Pd3Au3Ag3In4Sn2 (R3)

This crystal was modelled from PdAuAgSn2 (P3m1; itself made from Pd2AuSn2 by substitution) by replacing 66.7% of the Sn by In in an ordered pattern.

How was it computed?
The geometry is from r2SCAN (our DFT code, 500 eV cutoff) under symmetry constraints. Values from the hybrid HSE06 (our DFT code), PBEsol (our DFT code) and the machine-learned potential PET-OMat-S follow a separate relaxation.

Computing times, on virtual CPUs of a shared AMD EPYC server
Method | k-points | One run
r2SCAN (our DFT code) | 5×5×5 | 2.8 min on 1 CPU
r2SCAN (VASP) | 5×5×5 | not given
PBEsol (our DFT code) | 5×5×5 | 1.8 min on 1 CPU
r2SCAN-L (VASP) | 5×5×5 | not given
r2SCAN+SOC (our DFT code) | 5×5×5 | 2 min on 6 CPUs
HSE06 (our DFT code) | 5×5×5 | 96 s on 12 CPUs
HISS (our DFT code) | 5×5×5 | 95 s on 12 CPUs
PET-OMat-S | n/a | under 1 s on 1 CPU
One run is the wall time to compute the 15-atom cell from scratch, at fixed geometry with those k-points, plus any analysis of its bands, orbitals and charges, which differs between methods.

A machine-learned potential finds that this structure, once disturbed, distorts and gains at least 14 meV per atom. HSE06 tends to make a metal's bands too wide and its moments too large, so a GGA is often nearer to measurement. The density of states is a broadened average over interpolated bands, and can be 20% or more from the value at the Fermi level itself.

Where are the atoms?
{"space_group": "R3 (No. 146, hexagonal axes)", "abc_angstrom": [7.833, 7.833, 17.017], "angles": [90, 90, 120], "sites": [["Pd", "9b", 0.3342, 0.3305, 0.17], ["Ag", "3a", 0, 0, 0.2647], ["Ag", "3a", 0, 0, 0.5959], ["Ag", "3a", 0, 0, 0.93], ["Sn", "3a", 0, 0, 0.0919], ["In", "3a", 0, 0, 0.4253], ["Sn", "3a", 0, 0, 0.7578], ["In", "9b", 0.0021, 0.3346, 0.2181], ["Au", "9b", 0.3325, 0.3349, 0.0066]]}

What does the calculation predict?
Property | r2SCAN | HSE06 | PBEsol | PET-OMat-S
Formation energy (eV/atom) | −0.220 | −0.276 | −0.223 | −0.217
Volume per atom (Å³) | 20.09 | 20.20 | 19.63 | 20.88
Density of states within 0.4 eV of E_F (states/eV per atom) | 0.31 | 0.27 | 0.32 | n/a

It has no band gap in r2SCAN. It has none in HSE06 or HISS either.

What is known of its stability?
At 0 K, PET-OMat-S finds a vibration that is very soft or unstable.